Relaxed structures: CoPt4Zn

In CoPt4Zn, a fraction x of the Zn atoms was replaced by Cd. Every composition used one cell of 12 atoms with 2 of these sites, and the atoms and the lattice relaxed.

CoPt4Zn (P4/mmm), spin-polarized, relaxed in r2SCAN:
{"group": "P4/mmm", "cell": {"a": 2.751, "c": 11.305}, "sites": [["Co", "1a", 0, 0, 0], ["Pt", "2g", 0, 0, 0.3401], ["Pt", "2h", 0.5, 0.5, 0.156], ["Zn", "1d", 0.5, 0.5, 0.5]]}

CoPt4Zn (P4/mmm), spin-polarized, relaxed in HSE06:
{"group": "P4/mmm", "cell": {"a": 2.759, "c": 11.431}, "sites": [["Co", "1a", 0, 0, 0], ["Pt", "2g", 0, 0, 0.3417], ["Pt", "2h", 0.5, 0.5, 0.161], ["Zn", "1d", 0.5, 0.5, 0.5]]}

Co2Pt8ZnCd (I4/mmm), spin-polarized, relaxed in PBEsol:
{"group": "I4/mmm", "cell": {"a": 3.884, "c": 22.937}, "sites": [["Cd", "2b", 0, 0, 0.5], ["Co", "4d", 0, 0.5, 0.25], ["Pt", "4e", 0, 0, 0.1746], ["Pt", "4e", 0, 0, 0.3255], ["Pt", "8g", 0, 0.5, 0.0859], ["Zn", "2a", 0, 0, 0]]}

Co2Pt8ZnCd (I4/mmm), spin-polarized, relaxed in HSE06:
{"group": "I4/mmm", "cell": {"a": 3.917, "c": 23.398}, "sites": [["Cd", "2b", 0, 0, 0.5], ["Co", "4d", 0, 0.5, 0.25], ["Pt", "4e", 0, 0, 0.1716], ["Pt", "4e", 0, 0, 0.3285], ["Pt", "8g", 0, 0.5, 0.0841], ["Zn", "2a", 0, 0, 0]]}

CoPt4Cd (P4/mmm), spin-polarized, relaxed in r2SCAN:
{"group": "P4/mmm", "cell": {"a": 2.787, "c": 11.695}, "sites": [["Cd", "1d", 0.5, 0.5, 0.5], ["Co", "1a", 0, 0, 0], ["Pt", "2g", 0, 0, 0.3222], ["Pt", "2h", 0.5, 0.5, 0.1485]]}

CoPt4Cd (P4/mmm), spin-polarized, relaxed in PBEsol:
{"group": "P4/mmm", "cell": {"a": 2.766, "c": 11.614}, "sites": [["Cd", "1d", 0.5, 0.5, 0.5], ["Co", "1a", 0, 0, 0], ["Pt", "2g", 0, 0, 0.3209], ["Pt", "2h", 0.5, 0.5, 0.1477]]}
